Computed properties of LiInPtSn (F-43m)

LiInPtSn was built from LiMgAuSn (F-43m) by replacing Au by Pt, then replacing Mg by In.

VASP relaxed the cell in PBEsol, with PBE PAW potentials (Li_sv, In_d, Sn_d, Pt), a 520 eV cutoff, Gaussian smearing of 0.1 eV. A copy was also relaxed with the machine-learned potential PET-MAD-S 1.6 and r2SCAN (GPAW).

Computing times, on virtual CPUs of a shared Intel Xeon server
Method | k-points | One run
PBEsol (VASP) | 9×9×9 | not given
r2SCAN (GPAW) | 9×9×9 | 1.9 min on 2 CPUs
PET-MAD-S 1.6 | n/a | under 1 s on 1 CPU
One run is the wall time to compute the 4-atom cell from scratch, at fixed geometry with those k-points, plus any analysis of its bands, orbitals and charges, which differs between methods.

A machine-learned potential finds that this structure, once disturbed, distorts and gains at least 41 meV per atom. The Fermi velocity is from interpolated bands, which at times puts it 10 to 20% too low. The density of states is a broadened average over interpolated bands, and can be 20% or more from the value at the Fermi level itself.

The crystal is cubic (F-43m). Its primitive cell in extended XYZ format, in Å:
4
Lattice="0 3.2897 3.2897 3.2897 0 3.2897 3.2897 3.2897 0" pbc="T T T"
Li 4.935 4.935 4.935
In 3.29 3.29 3.29
Sn 0 0 0
Pt 1.645 1.645 1.645

Formation energy (eV/atom): PBEsol gives −0.467, PET-MAD-S 1.6 gives −0.486
Volume per atom (Å³): PBEsol gives 17.80, PET-MAD-S 1.6 gives 18.01, r2SCAN gives 18.13
Bulk modulus (GPa): PBEsol gives 97, PET-MAD-S 1.6 gives 90
Density of states at E_F (states/eV per atom): PBEsol gives 0.27, r2SCAN gives 0.24
Shear modulus (GPa): PBEsol gives 22, PET-MAD-S 1.6 gives 17
Debye temperature from elasticity (K): PBEsol gives 190, PET-MAD-S 1.6 gives 167
Highest phonon at Γ (cm⁻¹): PBEsol gives 279, PET-MAD-S 1.6 gives 288, r2SCAN gives 278
Mean Fermi velocity (10⁵ m/s): PBEsol gives 8.4, r2SCAN gives 9.2

It has no band gap in PBEsol.

At 0 K, PBEsol finds no imaginary vibration at the zone centre, though PET-MAD-S 1.6 finds a vibration that is very soft or unstable.